Relaxed structures: CdTeMoO6

Sheets with different numbers of (001) layers were taken from layered CdTeMoO6, stacked as in the bulk. Each sheet stands free in vacuum, and its atoms and in-plane lattice relaxed.

CdTeMoO6 (P-421m), relaxed in r2SCAN+D3(BJ):
{"group": "P-42_1m", "cell": {"a": 5.265, "c": 9.014}, "sites": [["Cd", "2b", 0, 0, 0.5], ["Mo", "2c", 0, 0.5, 0.8153], ["O", "4e", 0.1819, 0.3181, 0.9314], ["O", "4e", 0.1936, 0.6936, 0.3747], ["O", "4e", 0.2177, 0.7177, 0.7134], ["Te", "2c", 0, 0.5, 0.2392]]}

CdTeMoO6 (P-421m), relaxed in r2SCAN+D3(BJ)-ATM:
{"group": "P-42_1m", "cell": {"a": 5.271, "c": 9.043}, "sites": [["Cd", "2b", 0, 0, 0.5], ["Mo", "2c", 0, 0.5, 0.8149], ["O", "4e", 0.1818, 0.3182, 0.9305], ["O", "4e", 0.1932, 0.6932, 0.3752], ["O", "4e", 0.2176, 0.7176, 0.7132], ["Te", "2c", 0, 0.5, 0.24]]}

A sheet of CdTeMoO6 (P-421m), 1 layer, relaxed in r2SCAN+D3(BJ):
18
Lattice="5.2601 0 0 0 5.2601 0 0 0 20.8668" pbc="T T F"
O 3.591 0.961 6.545
O 1.669 4.3 6.545
Mo 2.63 0 7.576
Te 0 2.63 8.083
O 1.474 1.156 8.488
O 3.786 4.104 8.488
O 4.243 1.613 9.307
O 1.017 3.647 9.307
Cd 0 0 10.433
Cd 2.63 2.63 10.433
O 1.613 1.017 11.56
O 3.647 4.243 11.56
O 4.104 1.474 12.379
O 1.156 3.786 12.379
Te 2.63 0 12.784
Mo 0 2.63 13.291
O 0.961 1.669 14.321
O 4.3 3.591 14.321

A sheet of CdTeMoO6 (P-421m), 1 layer, relaxed in PBE+D3(BJ):
18
Lattice="5.2885 0 0 0 5.2885 0 0 0 20.8668" pbc="T T F"
O 3.618 0.973 6.485
O 1.671 4.315 6.485
Mo 2.644 0 7.515
Te 0 2.644 8.054
O 1.49 1.155 8.435
O 3.799 4.134 8.435
O 4.264 1.62 9.3
O 1.025 3.669 9.3
Cd 0 0 10.433
Cd 2.644 2.644 10.433
O 1.62 1.025 11.566
O 3.669 4.264 11.566
O 4.134 1.49 12.431
O 1.155 3.799 12.431
Te 2.644 0 12.812
Mo 0 2.644 13.352
O 0.973 1.671 14.382
O 4.315 3.618 14.382

A sheet of CdTeMoO6 (P-421m), 1 layer, relaxed in r2SCAN+D3(BJ)-ATM:
18
Lattice="5.2642 0 0 0 5.2642 0 0 0 20.8668" pbc="T T F"
O 3.593 0.961 6.545
O 1.671 4.304 6.545
Mo 2.632 0 7.575
Te 0 2.632 8.084
O 1.476 1.157 8.487
O 3.789 4.108 8.487
O 4.247 1.615 9.308
O 1.017 3.649 9.308
Cd 0 0 10.433
Cd 2.632 2.632 10.433
O 1.615 1.017 11.559
O 3.649 4.247 11.559
O 4.108 1.476 12.38
O 1.157 3.789 12.38
Te 2.632 0 12.782
Mo 0 2.632 13.292
O 0.961 1.671 14.322
O 4.304 3.593 14.322

A sheet of CdTeMoO6 (P-421m), 2 layers, relaxed in r2SCAN+D3(BJ):
36
Lattice="5.2608 0 0 0 5.2608 0 0 0 29.9515" pbc="T T F"
O 3.591 0.96 6.562
O 1.67 4.3 6.562
Mo 2.63 0 7.593
Te 0 2.63 8.101
O 1.474 1.156 8.505
O 3.786 4.105 8.505
O 4.243 1.613 9.323
O 1.017 3.648 9.323
Cd 0 0 10.451
Cd 2.63 2.63 10.451
O 1.613 1.018 11.582
O 3.648 4.243 11.582
O 4.115 1.485 12.381
O 1.145 3.776 12.381
Te 2.63 0 12.806
Mo 0 2.63 13.302
O 0.958 1.672 14.347
O 4.303 3.588 14.347
O 3.588 0.958 15.604
O 1.672 4.303 15.604
Mo 2.63 0 16.65
Te 0 2.63 17.146
O 1.485 1.145 17.571
O 3.776 4.115 17.571
O 4.243 1.613 18.37
O 1.018 3.648 18.37
Cd 0 0 19.5
Cd 2.63 2.63 19.5
O 1.613 1.017 20.628
O 3.648 4.243 20.628
O 4.105 1.474 21.446
O 1.156 3.786 21.446
Te 2.63 0 21.851
Mo 0 2.63 22.359
O 0.96 1.67 23.389
O 4.3 3.591 23.389

A sheet of CdTeMoO6 (P-421m), 2 layers, relaxed in PBE+D3(BJ):
36
Lattice="5.2931 0 0 0 5.2931 0 0 0 29.9515" pbc="T T F"
O 3.62 0.973 6.482
O 1.674 4.32 6.482
Mo 2.647 0 7.512
Te 0 2.647 8.049
O 1.491 1.156 8.431
O 3.802 4.137 8.431
O 4.267 1.621 9.293
O 1.026 3.672 9.293
Cd 0 0 10.426
Cd 2.647 2.647 10.426
O 1.619 1.028 11.564
O 3.674 4.265 11.564
O 4.147 1.5 12.391
O 1.146 3.793 12.391
Te 2.647 0 12.807
Mo 0 2.647 13.316
O 0.968 1.679 14.364
O 4.326 3.614 14.364
O 3.614 0.968 15.587
O 1.679 4.326 15.587
Mo 2.647 0 16.636
Te 0 2.647 17.144
O 1.5 1.146 17.561
O 3.793 4.147 17.561
O 4.265 1.619 18.388
O 1.028 3.674 18.388
Cd 0 0 19.526
Cd 2.647 2.647 19.526
O 1.621 1.026 20.658
O 3.672 4.267 20.658
O 4.137 1.491 21.52
O 1.156 3.802 21.52
Te 2.647 0 21.903
Mo 0 2.647 22.44
O 0.973 1.674 23.47
O 4.32 3.62 23.47

A sheet of CdTeMoO6 (P-421m), 2 layers, relaxed in r2SCAN+D3(BJ)-ATM:
36
Lattice="5.2672 0 0 0 5.2672 0 0 0 29.9515" pbc="T T F"
O 3.594 0.96 6.563
O 1.673 4.307 6.563
Mo 2.634 0 7.593
Te 0 2.634 8.102
O 1.476 1.157 8.505
O 3.791 4.11 8.505
O 4.25 1.616 9.324
O 1.018 3.651 9.324
Cd 0 0 10.45
Cd 2.634 2.634 10.45
O 1.616 1.018 11.578
O 3.651 4.25 11.578
O 4.121 1.487 12.381
O 1.146 3.78 12.381
Te 2.634 0 12.802
Mo 0 2.634 13.301
O 0.958 1.675 14.346
O 4.309 3.592 14.346
O 3.592 0.958 15.606
O 1.675 4.309 15.606
Mo 2.634 0 16.65
Te 0 2.634 17.149
O 1.487 1.146 17.571
O 3.78 4.121 17.571
O 4.25 1.616 18.373
O 1.018 3.651 18.373
Cd 0 0 19.502
Cd 2.634 2.634 19.502
O 1.616 1.018 20.627
O 3.651 4.25 20.627
O 4.11 1.476 21.447
O 1.157 3.791 21.447
Te 2.634 0 21.849
Mo 0 2.634 22.358
O 0.96 1.673 23.388
O 4.307 3.594 23.388
